Relaxed structures: Hf3Si2

In Hf3Si2, one Si atom in 12 was replaced by Be or Ir. All runs used one cell of 30 atoms, in which the atoms and the lattice relaxed.

Hf3Si2 (P4/mbm), relaxed in r2SCAN+D3(BJ):
{"group": "P4/mbm", "cell": {"a": 6.973, "c": 3.638}, "sites": [["Hf", "2a", 0, 0, 0], ["Hf", "4h", 0.1735, 0.6735, 0.5], ["Si", "4g", 0.1235, 0.3765, 0]]}

Be substituting for Si in Hf3Si2 (P4/mbm), 1 in 12, relaxed in r2SCAN:
{"group": "Amm2", "cell": {"a": 10.877, "b": 9.933, "c": 9.894}, "sites": [["Be", "2a", 0, 0, 0.8813], ["Hf", "2b", 0.5, 0, 0.3264], ["Hf", "2b", 0.5, 0, 0.674], ["Hf", "4c", 0.1636, 0, 0.6764], ["Hf", "4c", 0.1653, 0, 0.3249], ["Hf", "4d", 0, 0.2488, 0.7505], ["Hf", "4e", 0.5, 0.174, 0], ["Hf", "8f", 0.1656, 0.174, 0.9991], ["Hf", "8f", 0.3326, 0.2497, 0.2498], ["Si", "2a", 0, 0, 0.1167], ["Si", "4c", 0.3317, 0, 0.8767], ["Si", "4c", 0.3327, 0, 0.1233], ["Si", "4d", 0, 0.1232, 0.5001], ["Si", "8f", 0.3324, 0.1232, 0.5007]]}

Be substituting for Si in Hf3Si2 (P4/mbm), 1 in 12, relaxed in PBEsol:
{"group": "Amm2", "cell": {"a": 10.77, "b": 9.882, "c": 9.842}, "sites": [["Be", "2a", 0, 0, 0.8815], ["Hf", "2b", 0.5, 0, 0.326], ["Hf", "2b", 0.5, 0, 0.6745], ["Hf", "4c", 0.1635, 0, 0.6772], ["Hf", "4c", 0.1652, 0, 0.3243], ["Hf", "4d", 0, 0.2485, 0.7506], ["Hf", "4e", 0.5, 0.1744, 0], ["Hf", "8f", 0.1656, 0.1742, 0.999], ["Hf", "8f", 0.3326, 0.2497, 0.2498], ["Si", "2a", 0, 0, 0.1163], ["Si", "4c", 0.3318, 0, 0.8766], ["Si", "4c", 0.3327, 0, 0.1234], ["Si", "4d", 0, 0.1232, 0.5], ["Si", "8f", 0.3322, 0.1232, 0.5006]]}

Be substituting for Si in Hf3Si2 (P4/mbm), 1 in 12, relaxed in r2SCAN+D3(BJ):
{"group": "Amm2", "cell": {"a": 10.815, "b": 9.893, "c": 9.854}, "sites": [["Be", "2a", 0, 0, 0.8814], ["Hf", "2b", 0.5, 0, 0.3263], ["Hf", "2b", 0.5, 0, 0.6741], ["Hf", "4c", 0.1635, 0, 0.6767], ["Hf", "4c", 0.1653, 0, 0.3247], ["Hf", "4d", 0, 0.2487, 0.7505], ["Hf", "4e", 0.5, 0.1742, 0], ["Hf", "8f", 0.1656, 0.174, 0.999], ["Hf", "8f", 0.3326, 0.2497, 0.2498], ["Si", "2a", 0, 0, 0.1166], ["Si", "4c", 0.3318, 0, 0.8767], ["Si", "4c", 0.3326, 0, 0.1231], ["Si", "4d", 0, 0.123, 0.5001], ["Si", "8f", 0.3323, 0.123, 0.5007]]}

Ir substituting for Si in Hf3Si2 (P4/mbm), 1 in 12, relaxed in r2SCAN:
{"group": "Amm2", "cell": {"a": 11.059, "b": 9.889, "c": 9.929}, "sites": [["Hf", "2b", 0.5, 0, 0.3267], ["Hf", "2b", 0.5, 0, 0.6727], ["Hf", "4c", 0.1689, 0, 0.3255], ["Hf", "4c", 0.1693, 0, 0.6728], ["Hf", "4d", 0, 0.2442, 0.7503], ["Hf", "4e", 0.5, 0.1732, 0.9999], ["Hf", "8f", 0.1691, 0.1741, 0.0019], ["Hf", "8f", 0.3361, 0.2498, 0.2494], ["Ir", "2a", 0, 0, 0.8765], ["Si", "2a", 0, 0, 0.1272], ["Si", "4c", 0.3344, 0, 0.1235], ["Si", "4c", 0.3351, 0, 0.8764], ["Si", "4d", 0, 0.1234, 0.4977], ["Si", "8f", 0.3349, 0.1238, 0.4997]]}

Ir substituting for Si in Hf3Si2 (P4/mbm), 1 in 12, relaxed in PBEsol:
{"group": "Amm2", "cell": {"a": 10.952, "b": 9.837, "c": 9.878}, "sites": [["Hf", "2b", 0.5, 0, 0.326], ["Hf", "2b", 0.5, 0, 0.6733], ["Hf", "4c", 0.1686, 0, 0.3252], ["Hf", "4c", 0.1695, 0, 0.6731], ["Hf", "4d", 0, 0.2442, 0.7502], ["Hf", "4e", 0.5, 0.1736, 0.0001], ["Hf", "8f", 0.1691, 0.1741, 0.0019], ["Hf", "8f", 0.3354, 0.2499, 0.2495], ["Ir", "2a", 0, 0, 0.8764], ["Si", "2a", 0, 0, 0.1273], ["Si", "4c", 0.3344, 0, 0.1239], ["Si", "4c", 0.3351, 0, 0.8764], ["Si", "4d", 0, 0.1237, 0.4976], ["Si", "8f", 0.335, 0.1239, 0.4996]]}

Ir substituting for Si in Hf3Si2 (P4/mbm), 1 in 12, relaxed in r2SCAN+D3(BJ):
{"group": "Amm2", "cell": {"a": 10.992, "b": 9.852, "c": 9.892}, "sites": [["Hf", "2b", 0.5, 0, 0.3265], ["Hf", "2b", 0.5, 0, 0.6729], ["Hf", "4c", 0.1689, 0, 0.3255], ["Hf", "4c", 0.1693, 0, 0.6727], ["Hf", "4d", 0, 0.2444, 0.7501], ["Hf", "4e", 0.5, 0.1733, 0.9999], ["Hf", "8f", 0.1691, 0.1743, 0.002], ["Hf", "8f", 0.3361, 0.2498, 0.2494], ["Ir", "2a", 0, 0, 0.8767], ["Si", "2a", 0, 0, 0.1274], ["Si", "4c", 0.3344, 0, 0.1234], ["Si", "4c", 0.335, 0, 0.8766], ["Si", "4d", 0, 0.1233, 0.4977], ["Si", "8f", 0.335, 0.1237, 0.4997]]}
